In5GaP6 (C2/m)

The starting structure is that of InP (Fm-3m), with 1/6 of the In replaced by Ga in one ordered arrangement.

VASP relaxed the cell in PBEsol, with PBE PAW potentials (P, Ga_d, In_d), a 520 eV cutoff, Gaussian smearing of 0.1 eV. A copy was also relaxed with the machine-learned potential PET-MAD-S 1.6 and r2SCAN (VASP).

Computing times, on virtual CPUs of a shared AMD EPYC server
Method | k-points | One run
PBEsol (VASP) | 8×5×8 | 4 min on 8 CPUs
r2SCAN (VASP) | 8×5×8 | 3.6 min on 16 CPUs
PET-MAD-S 1.6 | n/a | under 1 s on 1 CPU
One run is the wall time to compute the 12-atom cell from scratch, at fixed geometry with those k-points, plus any analysis of its bands, orbitals and charges, which differs between methods.

A machine-learned potential finds that this structure, once disturbed, distorts and gains at least 104 meV per atom. The formation energy's elemental references include orthorhombic P. The density of states is a broadened average over interpolated bands, and can be 20% or more from the value at the Fermi level itself.

Method | Formation energy (eV/atom) | Volume per atom (Å³) | Density of states within 0.4 eV of E_F (states/eV per atom)
PBEsol | −0.019 | 19.91 | 0.39
PET-MAD-S 1.6 | −0.081 | 20.71 | n/a
r2SCAN | n/a | 20.60 | 0.31

It has no band gap in PBEsol, and the states at the Fermi level are mainly P p. GAM in the program VASP disagrees on the formation energy, giving 0.323 eV/atom. The tight-binding model GFN1-xTB has no result, as it failed a test of convergence.

At 0 K, PET-MAD-S 1.6 finds it unstable, with imaginary vibration at the zone centre (down to 151i cm⁻¹).

The crystal is monoclinic (C2/m). Its primitive cell in POSCAR format:
In5GaP6
1.0
0 3.8059 0
-2.2485 0 6.3482
9.916 -1.903 -0.0745
P Ga In
6 1 5
Direct
0.0792 0.7574 0.1584
0.7543 0.7536 0.5086
0.4234 0.7127 0.8468
0.5766 0.2873 0.1532
0.2457 0.2464 0.4914
0.9208 0.2426 0.8416
0.5 0.5 0
0 0 0
0.6658 0.987 0.3316
0.3342 0.013 0.6684
0.1668 0.5011 0.3336
0.8332 0.4989 0.6664